Computed properties of SrCdSi (P63/mmc)

This crystal was derived from BaZnSi (P63/mmc) by replacing Ba by Sr, then replacing Zn by Cd.

Method
The geometry is from r2SCAN (our DFT code, 500 eV cutoff) under symmetry constraints. Values from PBEsol (our DFT code), the machine-learned potential PET-OMat-S and the hybrid HSE06 (our DFT code) follow a separate relaxation.

Computing times, on virtual CPUs of a shared AMD EPYC server
Method | k-points | One run
r2SCAN (our DFT code) | 11×11×5 | 43 s on 1 CPU
PBEsol (our DFT code) | 11×11×5 | 31 s on 1 CPU
SCAN (GPAW) | 11×11×5 | not given
HSE06 (our DFT code) | 10×10×5 | 44 s on 8 CPUs
PET-OMat-S | n/a | under 1 s on 1 CPU
One run is the wall time to compute the 6-atom cell from scratch, at fixed geometry with those k-points, plus any analysis of its bands, orbitals and charges, which differs between methods.

HSE06 tends to make a metal's bands too wide and its moments too large, so a GGA is often nearer to measurement. The density of states is a broadened average over interpolated bands, and can be 20% or more from the value at the Fermi level itself.

Properties
Property | Method and value
Formation energy (eV/atom) | r2SCAN gives −0.444, PBEsol gives −0.390, PET-OMat-S gives −0.346, HSE06 gives −0.382
Volume per atom (Å³) | r2SCAN gives 26.54, PBEsol gives 25.53, PET-OMat-S gives 27.04, HSE06 gives 26.68
Bulk modulus (GPa) | PBEsol gives 47, PET-OMat-S gives 41, HSE06 gives 46
Density of states at E_F (states/eV per atom) | r2SCAN gives 0.18, PBEsol gives 0.22
Shear modulus (GPa) | PBEsol gives 34, PET-OMat-S gives 28, HSE06 gives 36
Debye temperature from elasticity (K) | PBEsol gives 293, PET-OMat-S gives 269, HSE06 gives 302
Highest phonon at Γ (cm⁻¹) | r2SCAN gives 275, PBEsol gives 277, PET-OMat-S gives 265, HSE06 gives 276

It has no band gap in r2SCAN, and the states at the Fermi level are mainly Sr d and Cd p.

Stability
At 0 K, r2SCAN finds no imaginary vibration at the zone centre.

Structure
data_SrCdSi
_symmetry_space_group_name_H-M 'P63/mmc'
_symmetry_Int_Tables_number 194
_cell_length_a 4.552
_cell_length_b 4.552
_cell_length_c 8.875
_cell_angle_alpha 90
_cell_angle_beta 90
_cell_angle_gamma 120
loop_
_atom_site_label
_atom_site_fract_x
_atom_site_fract_y
_atom_site_fract_z
Si1 0.6667 0.3333 0.25
Cd1 0.3333 0.6667 0.25
Sr1 0 0 0